Relaxed structures: TiVGe4

One point defect at a time was put into TiVGe4: Ti vacancy; Ti-on-V antisite. The perfect cell has 36 atoms. Its lattice was held, and the atoms relaxed.

A neutral Ti vacancy in TiVGe4 (F222), 36-atom cell, relaxed in r2SCAN:
{"group": "C222", "cell": {"a": 8.659, "b": 14.776, "c": 8.507}, "sites": [["Ge", "4i", 0, 0, 0.333], ["Ge", "4j", 0, 0.5, 0.1631], ["Ge", "4k", 0.25, 0.25, 0.5839], ["Ge", "4k", 0.25, 0.25, 0.9209], ["Ge", "8l", 0.0002, 0.1645, 0.8338], ["Ge", "8l", 0.0006, 0.3332, 0.3304], ["Ge", "8l", 0.2387, 0.077, 0.0733], ["Ge", "8l", 0.2497, 0.0835, 0.417], ["Ti", "2c", 0, 0.5, 0.5], ["Ti", "4g", 0, 0.3344, 0], ["Ti", "4h", 0, 0.1673, 0.5], ["V", "4k", 0.25, 0.25, 0.2496], ["V", "8l", 0.2474, 0.4157, 0.7484]]}

A neutral Ti vacancy in TiVGe4 (F222), 36-atom cell, relaxed in PBEsol:
{"group": "C222", "cell": {"a": 8.642, "b": 14.693, "c": 8.416}, "sites": [["Ge", "4i", 0, 0, 0.3306], ["Ge", "4j", 0, 0.5, 0.1637], ["Ge", "4k", 0.25, 0.25, 0.5826], ["Ge", "4k", 0.25, 0.25, 0.922], ["Ge", "8l", 0.0007, 0.3334, 0.3301], ["Ge", "8l", 0.0007, 0.1653, 0.8325], ["Ge", "8l", 0.2388, 0.0774, 0.0736], ["Ge", "8l", 0.2493, 0.0833, 0.4176], ["Ti", "2c", 0, 0.5, 0.5], ["Ti", "4g", 0, 0.3345, 0], ["Ti", "4h", 0, 0.1673, 0.5], ["V", "4k", 0.25, 0.25, 0.2491], ["V", "8l", 0.2476, 0.4158, 0.7484]]}

A neutral Ti-on-V antisite in TiVGe4 (F222), 36-atom cell, relaxed in r2SCAN:
{"group": "C222", "cell": {"a": 8.659, "b": 14.776, "c": 8.507}, "sites": [["Ge", "4i", 0, 0, 0.332], ["Ge", "4j", 0, 0.5, 0.1645], ["Ge", "4k", 0.25, 0.25, 0.0851], ["Ge", "4k", 0.25, 0.25, 0.4151], ["Ge", "8l", 0.0005, 0.3326, 0.6678], ["Ge", "8l", 0.0006, 0.1663, 0.1674], ["Ge", "8l", 0.2468, 0.0842, 0.5842], ["Ge", "8l", 0.25, 0.4165, 0.9163], ["Ti", "2c", 0, 0.5, 0.5], ["Ti", "4k", 0.25, 0.25, 0.7521], ["Ti", "8l", 0.2495, 0.4166, 0.2508], ["V", "2a", 0, 0, 0], ["V", "4g", 0, 0.3333, 0], ["V", "4h", 0, 0.1671, 0.5]]}

A neutral Ti-on-V antisite in TiVGe4 (F222), 36-atom cell, relaxed in PBEsol:
{"group": "C222", "cell": {"a": 8.642, "b": 14.693, "c": 8.416}, "sites": [["Ge", "4i", 0, 0, 0.3313], ["Ge", "4j", 0, 0.5, 0.1656], ["Ge", "4k", 0.25, 0.25, 0.0841], ["Ge", "4k", 0.25, 0.25, 0.4162], ["Ge", "8l", 0.0005, 0.3327, 0.6688], ["Ge", "8l", 0.0006, 0.1663, 0.1684], ["Ge", "8l", 0.247, 0.0841, 0.5833], ["Ge", "8l", 0.2499, 0.4165, 0.9171], ["Ti", "2c", 0, 0.5, 0.5], ["Ti", "4k", 0.25, 0.25, 0.7519], ["Ti", "8l", 0.2495, 0.4166, 0.2508], ["V", "2a", 0, 0, 0], ["V", "4g", 0, 0.3332, 0], ["V", "4h", 0, 0.167, 0.5]]}
